Relaxed structures: TiNi2Sn

In TiNi2Sn, every Ni atom was replaced by Fe or Pd. Each began in the structure of TiNi2Sn, and the atoms and the lattice relaxed within its symmetry.

TiPd2Sn (Fm-3m), relaxed in LDA (GPAW):
{"group": "Fm-3m", "cell": {"a": 6.321}, "sites": [["Pd", "8c", 0.25, 0.25, 0.25], ["Sn", "4a", 0, 0, 0], ["Ti", "4b", 0, 0, 0.5]]}

TiPd2Sn (Fm-3m), held on the lattice of TiNi2Sn, relaxed in r2SCAN (VASP):
{"group": "Fm-3m", "cell": {"a": 6.071}, "sites": [["Pd", "8c", 0.25, 0.25, 0.25], ["Sn", "4a", 0, 0, 0], ["Ti", "4b", 0, 0, 0.5]]}

TiPd2Sn (Fm-3m), held on the lattice of TiNi2Sn, relaxed in PBEsol (VASP):
{"group": "Fm-3m", "cell": {"a": 6.038}, "sites": [["Pd", "8c", 0.25, 0.25, 0.25], ["Sn", "4a", 0, 0, 0], ["Ti", "4b", 0, 0, 0.5]]}

TiPd2Sn (Fm-3m), held on the lattice of TiNi2Sn, relaxed in LDA (GPAW):
{"group": "Fm-3m", "cell": {"a": 5.972}, "sites": [["Pd", "8c", 0.25, 0.25, 0.25], ["Sn", "4a", 0, 0, 0], ["Ti", "4b", 0, 0, 0.5]]}
